Relaxed structures: In2Al4As5Sb

In In2Al4As5Sb, every Sb atom was replaced by P or Bi. Each began in the structure of In2Al4As5Sb, and the atoms and the lattice relaxed within its symmetry.

In2Al4As5Sb (P3m1), relaxed in r2SCAN (VASP):
{"group": "P3m1", "cell": {"a": 4.16, "c": 20.606}, "sites": [["Al", "1b", "1/3", "2/3", 0.3316], ["Al", "1b", "1/3", "2/3", 0.6637], ["Al", "1b", "1/3", "2/3", 0.9997], ["Al", "1c", "2/3", "1/3", 0.8429], ["As", "1b", "1/3", "2/3", 0.1188], ["As", "1b", "1/3", "2/3", 0.4509], ["As", "1c", "2/3", "1/3", 0.2953], ["As", "1c", "2/3", "1/3", 0.6274], ["As", "1c", "2/3", "1/3", 0.9628], ["In", "1c", "2/3", "1/3", 0.1667], ["In", "1c", "2/3", "1/3", 0.4988], ["Sb", "1b", "1/3", "2/3", 0.7934]]}

In2Al4As5Sb (P3m1), relaxed in SOGGA (VASP):
{"group": "P3m1", "cell": {"a": 4.144, "c": 20.498}, "sites": [["Al", "1b", "1/3", "2/3", 0.3314], ["Al", "1b", "1/3", "2/3", 0.6633], ["Al", "1b", "1/3", "2/3", 0.9996], ["Al", "1c", "2/3", "1/3", 0.8429], ["As", "1b", "1/3", "2/3", 0.1193], ["As", "1b", "1/3", "2/3", 0.4512], ["As", "1c", "2/3", "1/3", 0.2952], ["As", "1c", "2/3", "1/3", 0.6272], ["As", "1c", "2/3", "1/3", 0.9632], ["In", "1c", "2/3", "1/3", 0.1669], ["In", "1c", "2/3", "1/3", 0.4989], ["Sb", "1b", "1/3", "2/3", 0.793]]}

In2Al4As5P (P3m1), relaxed in r2SCAN (VASP):
{"group": "P3m1", "cell": {"a": 4.075, "c": 20.191}, "sites": [["Al", "1b", "1/3", "2/3", 0.3339], ["Al", "1b", "1/3", "2/3", 0.6768], ["Al", "1b", "1/3", "2/3", 0.9918], ["Al", "1c", "2/3", "1/3", 0.8301], ["As", "1b", "1/3", "2/3", 0.1131], ["As", "1b", "1/3", "2/3", 0.4553], ["As", "1c", "2/3", "1/3", 0.2952], ["As", "1c", "2/3", "1/3", 0.6374], ["As", "1c", "2/3", "1/3", 0.9524], ["In", "1c", "2/3", "1/3", 0.1644], ["In", "1c", "2/3", "1/3", 0.5067], ["P", "1b", "1/3", "2/3", 0.7948]]}

In2Al4As5P (P3m1), relaxed in PBEsol (GPAW):
{"group": "P3m1", "cell": {"a": 4.073, "c": 20.145}, "sites": [["Al", "1b", "1/3", "2/3", 0.3338], ["Al", "1b", "1/3", "2/3", 0.6766], ["Al", "1b", "1/3", "2/3", 0.9918], ["Al", "1c", "2/3", "1/3", 0.8296], ["As", "1b", "1/3", "2/3", 0.1136], ["As", "1b", "1/3", "2/3", 0.4558], ["As", "1c", "2/3", "1/3", 0.295], ["As", "1c", "2/3", "1/3", 0.6371], ["As", "1c", "2/3", "1/3", 0.9524], ["In", "1c", "2/3", "1/3", 0.1646], ["In", "1c", "2/3", "1/3", 0.5067], ["P", "1b", "1/3", "2/3", 0.7949]]}

In2Al4As5P (P3m1), relaxed in SOGGA (VASP):
{"group": "P3m1", "cell": {"a": 4.062, "c": 20.09}, "sites": [["Al", "1b", "1/3", "2/3", 0.3338], ["Al", "1b", "1/3", "2/3", 0.6768], ["Al", "1b", "1/3", "2/3", 0.9915], ["Al", "1c", "2/3", "1/3", 0.8295], ["As", "1b", "1/3", "2/3", 0.1133], ["As", "1b", "1/3", "2/3", 0.4557], ["As", "1c", "2/3", "1/3", 0.2951], ["As", "1c", "2/3", "1/3", 0.6374], ["As", "1c", "2/3", "1/3", 0.9522], ["In", "1c", "2/3", "1/3", 0.1646], ["In", "1c", "2/3", "1/3", 0.507], ["P", "1b", "1/3", "2/3", 0.7951]]}

In2Al4As5Bi (P3m1), relaxed in PBEsol (GPAW):
{"group": "P3m1", "cell": {"a": 4.172, "c": 20.691}, "sites": [["Al", "1b", "1/3", "2/3", 0.0019], ["Al", "1b", "1/3", "2/3", 0.3309], ["Al", "1b", "1/3", "2/3", 0.66], ["Al", "1c", "2/3", "1/3", 0.8464], ["As", "1b", "1/3", "2/3", 0.1209], ["As", "1b", "1/3", "2/3", 0.4501], ["As", "1c", "2/3", "1/3", 0.2951], ["As", "1c", "2/3", "1/3", 0.6246], ["As", "1c", "2/3", "1/3", 0.9657], ["Bi", "1b", "1/3", "2/3", 0.7921], ["In", "1c", "2/3", "1/3", 0.1676], ["In", "1c", "2/3", "1/3", 0.4968]]}

In2Al4As5Bi (P3m1), relaxed in SOGGA (VASP):
{"group": "P3m1", "cell": {"a": 4.161, "c": 20.632}, "sites": [["Al", "1b", "1/3", "2/3", 0.0017], ["Al", "1b", "1/3", "2/3", 0.3307], ["Al", "1b", "1/3", "2/3", 0.6599], ["Al", "1c", "2/3", "1/3", 0.8466], ["As", "1b", "1/3", "2/3", 0.1207], ["As", "1b", "1/3", "2/3", 0.45], ["As", "1c", "2/3", "1/3", 0.2952], ["As", "1c", "2/3", "1/3", 0.6247], ["As", "1c", "2/3", "1/3", 0.9659], ["Bi", "1b", "1/3", "2/3", 0.792], ["In", "1c", "2/3", "1/3", 0.1676], ["In", "1c", "2/3", "1/3", 0.4968]]}
